Relaxed structures: Ba2SnTiO6

The crystal structure of Ba2SnTiO6 was changed from P4/mmm to P4mm, Pmmm or R3m. The composition was held, and the atoms and the lattice relaxed within each structure's symmetry.

Ba2SnTiO6 (P4/mmm), started as P4/mmm, unstable to distortion according to a learned potential, relaxed in PBE (Quantum ESPRESSO):
{"group": "P4/mmm", "cell": {"a": 4.102, "c": 8.163}, "sites": [["Ba", "2g", 0, 0, 0.242], ["O", "2e", 0, 0.5, 0.5], ["O", "2f", 0, 0.5, 0], ["O", "2h", 0.5, 0.5, 0.2402], ["Sn", "1d", 0.5, 0.5, 0.5], ["Ti", "1c", 0.5, 0.5, 0]]}

Ba2SnTiO6 (P4mm), relaxed in PBE (Quantum ESPRESSO):
{"group": "P4mm", "cell": {"a": 5.76, "c": 4.192}, "sites": [["Ba", "2c", 0, 0.5, 0.0732], ["O", "1a", 0, 0, 0.1128], ["O", "1b", 0.5, 0.5, 0.0859], ["O", "4d", 0.2431, 0.2431, 0.5915], ["Sn", "1b", 0.5, 0.5, 0.5837], ["Ti", "1a", 0, 0, 0.5442]]}

Ba2SnTiO6 (Fm-3m), relaxed in PBE (Quantum ESPRESSO):
{"group": "Fm-3m", "cell": {"a": 8.185}, "sites": [["Ba", "8c", 0.25, 0.25, 0.25], ["O", "24e", 0, 0, 0.2435], ["Sn", "4b", 0, 0, 0.5], ["Ti", "4a", 0, 0, 0]]}
